Ag4Cl2IBr (I-4)

This crystal was built from Ag2ClBr (I-42d) by replacing 50% of the Br by I in an ordered pattern.

Structure relaxed by PBEsol in the program VASP. Also run on that structure: the hybrid HSE06 (Quantum ESPRESSO). Relaxed separately: the machine-learned potential PET-OMAD-S and r2SCAN (VASP).

Computing times, on virtual CPUs of a shared Intel Xeon server
Method | k-points | One run
PBEsol (VASP) | 6×6×6 | not given
r2SCAN (VASP) | 6×6×6 | not given
HSE06 (Quantum ESPRESSO) | 3×3×3 | 14 min on 16 CPUs
HSE12s (VASP) | 3×3×3 | not given
PET-OMAD-S | n/a | under 1 s on 1 CPU
One run is the wall time to compute the 8-atom cell from scratch, at fixed geometry with those k-points, plus any analysis of its bands, orbitals and charges, which differs between methods. Semilocal runs correct the energies, forces and stresses of HSE12s (VASP) for a coarse k-mesh, and a single run's time leaves them out.

Spin-orbit coupling is left out of the properties listed below, though the crystal holds I. The formation energy's elemental references include the Br2 molecule and the I2 molecule.

Property | PBEsol | HSE06 | PET-OMAD-S | r2SCAN
Band gap (eV) | 1.04 | 2.40 | n/a | 1.61
Formation energy (eV/atom) | −0.380 | n/a | −0.362 | −0.519
Volume per atom (Å³) | 28.17 | n/a | 28.30 | 29.63
Bulk modulus (GPa) | 37 | n/a | 36 | 33
Harmonic-mean electron mass (m_e) | 0.201 | n/a | n/a | 0.262
Harmonic-mean hole mass (m_e) | 0.55 | n/a | n/a | 0.82
Shear modulus (GPa) | 4 | n/a | 4 | 2

In PBEsol the gap is direct; the conduction edge is mainly Ag s. The tight-binding model GFN1-xTB disagrees on the harmonic-mean electron mass, giving 0.688 m_e.

At 0 K, PBEsol finds a vibration that is very soft or unstable, though PBEsol in the program GPAW finds no imaginary vibration at the zone centre.

The crystal is tetragonal (I-4). Its primitive cell in extended XYZ format, in Å:
8
Lattice="-3.0344 3.0344 6.1189 3.0344 -3.0344 6.1189 3.0344 3.0344 -6.1189" pbc="T T T"
Cl 3.034 0 3.059
Cl 0 0 6.119
I 0 3.034 3.059
Br 0 0 0
Ag 1.556 1.389 4.626
Ag 4.423 1.478 1.493
Ag 1.478 1.646 -1.493
Ag -1.389 1.556 7.612

Ag has 1 Br at 2.67, 2 Cl at 2.56 to 2.57 and 1 I at 2.75 Å.